Computed properties of BaPtCd (P-6m2)

BaPtCd was modelled from BaPtSb (P-6m2) by replacing Sb by Cd.

Method
Structure relaxed by PBEsol in the program VASP. Relaxed separately: the machine-learned potential MACE-MPA-0.

Computing times, on virtual CPUs of a shared server
Method | k-points | One run
PBEsol (VASP) | 9×9×7 | 54 s on 1 CPU
TPSS (VASP) | 9×9×7 | 1.8 min on 2 CPUs
MACE-MPA-0 | n/a | under 1 s on 1 CPU
One run is the wall time to compute the 3-atom cell from scratch, at fixed geometry with those k-points, plus any analysis of its bands, orbitals and charges, which differs between methods.

The plasma energy is the unscreened one, from the bands' slopes on the Fermi surface, which was sampled on a fine grid of its own, and not on the k-mesh. It is not the plasmon's energy, which is shifted by transitions between bands. Among metals that have been measured, Drude fits to optical data mostly come within 10% of such values for simple and noble metals. They are up to about 40% lower for transition metals and their compounds, and lower still for strongly correlated ones. The mean over directions is a root mean square. Spin-orbit coupling can matter with Pt: in tests on metals with 5d elements, it lowered the plasma energy by 5% typically and 17% at most. The product ρλ of resistivity and mean free path follows from the Fermi surface alone, which was sampled on a fine grid of its own, and not on the k-mesh. It assumes one mean free path λ for all electrons, and gives neither ρ nor λ by itself. The smaller it is, the less resistivity a thin film's or wire's surfaces add. As a guide to real films it is rough: among metals that have been measured, fits to resistivity against thickness match it for some, and are larger for most, at times tenfold. The mean over directions is a harmonic one, and can be far from the value in any one direction: here the values in the basal plane and along c differ by a factor of up to 1.8. Spin-orbit coupling can matter with Pt: in tests on W and Pt, it raised ρλ by 10 to 25%.

Structure
The crystal is hexagonal (P-6m2). Its primitive cell in POSCAR format:
BaPtCd
1.0
4.682 0 0
-2.341 4.0547 0
0 0 4.3967
Cd Ba Pt
1 1 1
Direct
0.6667 0.3333 0.5
0 0 0
0.3333 0.6667 0.5

Properties
Property | PBEsol | MACE-MPA-0
Formation energy (eV/atom) | −0.515 | −0.574
Volume per atom (Å³) | 27.82 | 29.48
Drude plasma energy (mean over directions), in eV | 3.74 | n/a
Resistivity times mean free path, ρλ (mean over directions), in 10⁻¹⁶ Ω m² | 24.6 | n/a

It has no band gap in PBEsol.

Stability
At 0 K, PBEsol finds no imaginary vibration at the zone centre.